Orthorhombic In3AlGaP5 from first principles

This crystal was derived from In3Ga2P5 (I-4m2; itself made from InP by substitution) by replacing 50% of the Ga by Al in an ordered pattern.

We optimised the atoms and lattice with plane-wave HSE06 in VASP, keeping the symmetry. We then ran G0W0@PBE (VASP) on the result.

Computing times, on virtual CPUs of a shared AMD EPYC server
Method | k-points | One run
HSE06 (VASP) | 2×2×2 | 6.9 min on 16 CPUs
r2SCAN (VASP) | 4×4×4 | 2.3 min on 6 CPUs
RS-DDH (VASP) | 2×2×2 | 4.4 min on 12 CPUs
G0W0@PBE (VASP) | 2×2×2 | 6.5 min on 16 CPUs
One run is the wall time to compute the 20-atom cell from scratch, at fixed geometry with those k-points, plus any analysis of its bands, orbitals and charges, which differs between methods. One run of RS-DDH (VASP) leaves out the run for its permittivity. Semilocal runs correct the energies, forces and stresses of HSE06 (VASP) for a coarse k-mesh, and a single run's time leaves them out.

The G0W0@PBE gap is rough, as its basis and k-mesh aren't fully converged. The formation energy's elemental references include orthorhombic P. The HSE06 k-mesh is coarse, which can put its gap about 0.1 eV off.

Property | Method and value
Band gap (eV) | HSE06 gives 2.00, G0W0@PBE gives 1.79
Formation energy (eV/atom) | HSE06 gives −0.422
Volume per atom (Å³) | HSE06 gives 23.43

In HSE06 the gap is direct in this ordered cell; the valence edge is mainly P p; the conduction edge is mainly P s and In s. LDA in the program GPAW disagrees on the band gap, giving 0.95 eV. Local-orbital PBEsol in the program CP2K disagrees on the band gap, giving 1.00 eV. LMBJ in the program VASP has no result, as it failed a test of convergence. mBJ in the program VASP has no result, as it failed a test of convergence.

At 0 K, the machine-learned potential SevenNet-0 finds no imaginary vibration in a supercell of 80 atoms.

data_In3AlGaP5
_symmetry_space_group_name_H-M 'C2221'
_symmetry_Int_Tables_number 20
_cell_length_a 5.709
_cell_length_b 28.742
_cell_length_c 5.711
_cell_angle_alpha 90
_cell_angle_beta 90
_cell_angle_gamma 90
loop_
_atom_site_label
_atom_site_fract_x
_atom_site_fract_y
_atom_site_fract_z
P1 0.2504 0.4094 0.0003
P2 0.2494 0 0
P3 0.25 0.303 0.5
Al1 0 0.0456 0.75
Ga1 0 0.5455 0.25
In1 0 0.25 0.75
In2 0 0.1441 0.25
In3 0 0.356 0.25